Relaxed structures: AgGaO2

In AgGaO2, one Ga atom in 7 was replaced by Sc, Zr or Hf. All runs used one cell of 28 atoms, in which the atoms and the lattice relaxed.

AgGaO2 (R-3m), relaxed in PBE0:
{"group": "R-3m", "cell": {"a": 2.997, "c": 18.558}, "sites": [["Ag", "3a", 0, 0, 0], ["Ga", "3b", 0, 0, 0.5], ["O", "6c", 0, 0, 0.1129]]}

Sc substituting for Ga in AgGaO2 (R-3m), 1 in 7, relaxed in r2SCAN:
{"group": "R-3", "cell": {"a": 7.973, "c": 18.639}, "sites": [["Ag", "3b", 0, 0, 0.5], ["Ag", "18f", 0.0475, 0.807, 0.1672], ["Ga", "18f", 0.0446, 0.8097, 0.6666], ["O", "6c", 0, 0, 0.3868], ["O", "18f", 0.0452, 0.8083, 0.2797], ["O", "18f", 0.0503, 0.7998, 0.0549], ["Sc", "3a", 0, 0, 0]]}

Sc substituting for Ga in AgGaO2 (R-3m), 1 in 7, relaxed in PBEsol:
{"group": "R-3", "cell": {"a": 7.971, "c": 18.522}, "sites": [["Ag", "3a", 0, 0, 0], ["Ag", "18f", 0.0474, 0.2405, 0.667], ["Ga", "18f", 0.0447, 0.235, 0.1666], ["O", "6c", 0, 0, 0.1127], ["O", "18f", 0.0451, 0.237, 0.7792], ["O", "18f", 0.0501, 0.2497, 0.5553], ["Sc", "3b", 0, 0, 0.5]]}

Sc substituting for Ga in AgGaO2 (R-3m), 1 in 7, relaxed in PBE0:
{"group": "R-3", "cell": {"a": 8.007, "c": 18.57}, "sites": [["Ag", "3b", 0, 0, 0.5], ["Ag", "18f", 0.0475, 0.8071, 0.1671], ["Ga", "18f", 0.0446, 0.8098, 0.6666], ["O", "6c", 0, 0, 0.3867], ["O", "18f", 0.0454, 0.8084, 0.2798], ["O", "18f", 0.0502, 0.8001, 0.0547], ["Sc", "3a", 0, 0, 0]]}

Sc substituting for Ga in AgGaO2 (R-3m), 1 in 7, relaxed in HSE06:
{"group": "R-3", "cell": {"a": 8.009, "c": 18.573}, "sites": [["Ag", "3a", 0, 0, 0], ["Ag", "18f", 0.0475, 0.2404, 0.6671], ["Ga", "18f", 0.0446, 0.2348, 0.1666], ["O", "6c", 0, 0, 0.1133], ["O", "18f", 0.0455, 0.237, 0.7798], ["O", "18f", 0.0502, 0.2501, 0.5547], ["Sc", "3b", 0, 0, 0.5]]}

Zr substituting for Ga in AgGaO2 (R-3m), 1 in 7, relaxed in r2SCAN:
{"group": "R-3", "cell": {"a": 7.995, "c": 19.016}, "sites": [["Ag", "3a", 0, 0, 0], ["Ag", "18f", 0.0468, 0.2389, 0.6683], ["Ga", "18f", 0.0415, 0.2309, 0.1662], ["O", "6c", 0, 0, 0.1128], ["O", "18f", 0.0433, 0.2366, 0.7813], ["O", "18f", 0.0502, 0.249, 0.5548], ["Zr", "3b", 0, 0, 0.5]]}

Zr substituting for Ga in AgGaO2 (R-3m), 1 in 7, relaxed in PBEsol:
{"group": "R-3", "cell": {"a": 7.996, "c": 18.864}, "sites": [["Ag", "3a", 0, 0, 0], ["Ag", "18f", 0.0467, 0.2387, 0.6681], ["Ga", "18f", 0.0417, 0.2313, 0.1663], ["O", "6c", 0, 0, 0.1122], ["O", "18f", 0.0432, 0.2367, 0.7806], ["O", "18f", 0.0499, 0.2483, 0.5553], ["Zr", "3b", 0, 0, 0.5]]}

Zr substituting for Ga in AgGaO2 (R-3m), 1 in 7, relaxed in HSE06:
{"group": "R-3", "cell": {"a": 8.03, "c": 18.971}, "sites": [["Ag", "3a", 0, 0, 0], ["Ag", "18f", 0.0467, 0.2381, 0.6683], ["Ga", "18f", 0.0416, 0.231, 0.1662], ["O", "6c", 0, 0, 0.1127], ["O", "18f", 0.0435, 0.2366, 0.7816], ["O", "18f", 0.0501, 0.2479, 0.5545], ["Zr", "3b", 0, 0, 0.5]]}

Hf substituting for Ga in AgGaO2 (R-3m), 1 in 7, relaxed in r2SCAN:
{"group": "R-3", "cell": {"a": 7.984, "c": 19.02}, "sites": [["Ag", "3a", 0, 0, 0], ["Ag", "18f", 0.0468, 0.2388, 0.6683], ["Ga", "18f", 0.0419, 0.2314, 0.1662], ["Hf", "3b", 0, 0, 0.5], ["O", "6c", 0, 0, 0.1128], ["O", "18f", 0.0436, 0.2367, 0.7813], ["O", "18f", 0.0497, 0.247, 0.5547]]}

Hf substituting for Ga in AgGaO2 (R-3m), 1 in 7, relaxed in PBEsol:
{"group": "R-3", "cell": {"a": 7.987, "c": 18.871}, "sites": [["Ag", "3a", 0, 0, 0], ["Ag", "18f", 0.0467, 0.2386, 0.6681], ["Ga", "18f", 0.042, 0.2316, 0.1662], ["Hf", "3b", 0, 0, 0.5], ["O", "6c", 0, 0, 0.1121], ["O", "18f", 0.0434, 0.2368, 0.7806], ["O", "18f", 0.0496, 0.2466, 0.5553]]}

Hf substituting for Ga in AgGaO2 (R-3m), 1 in 7, relaxed in HSE06:
{"group": "R-3", "cell": {"a": 8.023, "c": 18.975}, "sites": [["Ag", "3a", 0, 0, 0], ["Ag", "18f", 0.0467, 0.2381, 0.6684], ["Ga", "18f", 0.0418, 0.2312, 0.1662], ["Hf", "3b", 0, 0, 0.5], ["O", "6c", 0, 0, 0.1127], ["O", "18f", 0.0437, 0.2366, 0.7816], ["O", "18f", 0.0498, 0.2468, 0.5545]]}
